Computed properties of Ga8P3As3Sb2 (Pm)

The starting structure is that of GaAs (F-43m), with 3/8 of the As replaced by P and 1/4 of the As replaced by Sb in one ordered arrangement.

The geometry is from r2SCAN (VASP, 450 eV cutoff) under symmetry constraints. Single-point runs followed with the hybrid PBE0@PBE (GPAW). Values from PBEsol (VASP) follow a separate relaxation.

Computing times, on virtual CPUs of a shared Intel Xeon server
Method | k-points | One run
r2SCAN (VASP) | 4×6×2 | not given
PBEsol (VASP) | 4×6×2 | not given
GLLB-SC (GPAW) | 4×6×2 | 82 s on 4 CPUs
PBE0@PBE (GPAW) | 2×4×1 | 2.5 min on 2 CPUs
One run is the wall time to compute the 16-atom cell from scratch, at fixed geometry with those k-points, plus any analysis of its bands, orbitals and charges, which differs between methods.

The formation energy's elemental references include orthorhombic P. A review of the runs doubts the band gap from PBE0@PBE (GPAW), as a single step from semilocal orbitals may not be sound here.

Monoclinic, Pm (No. 6), with a = 6.983 Å, b = 4.035 Å, c = 13.377 Å, β = 100.0°
P 1b (0.061, 1/2, 0.6918), 1a (0.568, 0, 0.6933), 1b (0.812, 1/2, 0.9310)
Ga 1a (0.987, 0, 0.9920), 1b (0.504, 1/2, 0.9850), 1b (0.233, 1/2, 0.2418), 1a (0.765, 0, 0.2607), 1a (0.518, 0, 0.5135), 1b (0.994, 1/2, 0.5137), 1b (0.752, 1/2, 0.7508), 1a (0.247, 0, 0.7440)
As 1a (0.053, 0, 0.1807), 1a (0.820, 0, 0.4474), 1a (0.308, 0, 0.9303)
Sb 1b (0.565, 1/2, 0.1835), 1b (0.312, 1/2, 0.4406)

At 0 K, the machine-learned potential PET-MAD-S 1.6 finds no imaginary vibration in a supercell of 64 atoms.

Method | Band gap (eV) | Formation energy (eV/atom) | Volume per atom (Å³) | Harmonic-mean electron mass (m_e)
r2SCAN | 0.48 | −0.375 | 23.20 | 0.070
PBE0@PBE | 1.48 | n/a | n/a | n/a
PBEsol | 0.07 | −0.255 | 23.03 | n/a

In r2SCAN the gap is direct; the valence edge is mainly Sb p, As p and Ga p; the conduction edge is mainly Ga s and P s.